Relaxed structures: MgCd4Zn2Te7

In MgCd4Zn2Te7, every Cd atom was replaced by Hg or Pb. Each began in the structure of MgCd4Zn2Te7, and the atoms and the lattice relaxed within its symmetry.

MgHg4Zn2Te7 (Imm2), relaxed in PBEsol (VASP):
{"group": "Imm2", "cell": {"a": 4.502, "b": 4.509, "c": 44.736}, "sites": [["Hg", "2a", 0, 0, 0.1409], ["Hg", "2a", 0, 0, 0.4291], ["Hg", "2a", 0, 0, 0.7157], ["Hg", "2a", 0, 0, 0.8544], ["Mg", "2a", 0, 0, 0.0029], ["Te", "2b", 0, 0.5, 0.1034], ["Te", "2b", 0, 0.5, 0.2535], ["Te", "2b", 0, 0.5, 0.3918], ["Te", "2b", 0, 0.5, 0.5397], ["Te", "2b", 0, 0.5, 0.6784], ["Te", "2b", 0, 0.5, 0.8168], ["Te", "2b", 0, 0.5, 0.9668], ["Zn", "2a", 0, 0, 0.2851], ["Zn", "2a", 0, 0, 0.5716]]}

MgPb4Zn2Te7 (Imm2), unstable to distortion according to a learned potential, relaxed in PBEsol (VASP):
{"group": "Imm2", "cell": {"a": 4.559, "b": 4.567, "c": 51.186}, "sites": [["Mg", "2b", 0, 0.5, 0.9924], ["Pb", "2b", 0, 0.5, 0.1461], ["Pb", "2b", 0, 0.5, 0.2834], ["Pb", "2b", 0, 0.5, 0.5647], ["Pb", "2b", 0, 0.5, 0.8649], ["Te", "2a", 0, 0, 0.1054], ["Te", "2a", 0, 0, 0.2421], ["Te", "2a", 0, 0, 0.4062], ["Te", "2a", 0, 0, 0.5237], ["Te", "2a", 0, 0, 0.6874], ["Te", "2a", 0, 0, 0.8241], ["Te", "2a", 0, 0, 0.9611], ["Zn", "2b", 0, 0.5, 0.4337], ["Zn", "2b", 0, 0.5, 0.7147]]}

MgPb4Zn2Te7 (Imm2), held on the lattice of MgCd4Zn2Te7, relaxed in r2SCAN (VASP):
{"group": "Imm2", "cell": {"a": 4.524, "b": 4.527, "c": 45.174}, "sites": [["Mg", "2b", 0, 0.5, 0.0084], ["Pb", "2b", 0, 0.5, 0.1335], ["Pb", "2b", 0, 0.5, 0.4371], ["Pb", "2b", 0, 0.5, 0.7168], ["Pb", "2b", 0, 0.5, 0.8539], ["Te", "2a", 0, 0, 0.0913], ["Te", "2a", 0, 0, 0.2591], ["Te", "2a", 0, 0, 0.3956], ["Te", "2a", 0, 0, 0.5381], ["Te", "2a", 0, 0, 0.6752], ["Te", "2a", 0, 0, 0.8117], ["Te", "2a", 0, 0, 0.9792], ["Zn", "2b", 0, 0.5, 0.2853], ["Zn", "2b", 0, 0.5, 0.5647]]}

MgPb4Zn2Te7 (Imm2), held on the lattice of MgCd4Zn2Te7, relaxed in PBEsol (VASP):
{"group": "Imm2", "cell": {"a": 4.488, "b": 4.492, "c": 44.761}, "sites": [["Mg", "2b", 0, 0.5, 0.0085], ["Pb", "2b", 0, 0.5, 0.1335], ["Pb", "2b", 0, 0.5, 0.437], ["Pb", "2b", 0, 0.5, 0.7168], ["Pb", "2b", 0, 0.5, 0.8538], ["Te", "2a", 0, 0, 0.0913], ["Te", "2a", 0, 0, 0.2592], ["Te", "2a", 0, 0, 0.3955], ["Te", "2a", 0, 0, 0.5384], ["Te", "2a", 0, 0, 0.6752], ["Te", "2a", 0, 0, 0.8115], ["Te", "2a", 0, 0, 0.979], ["Zn", "2b", 0, 0.5, 0.2853], ["Zn", "2b", 0, 0.5, 0.5648]]}
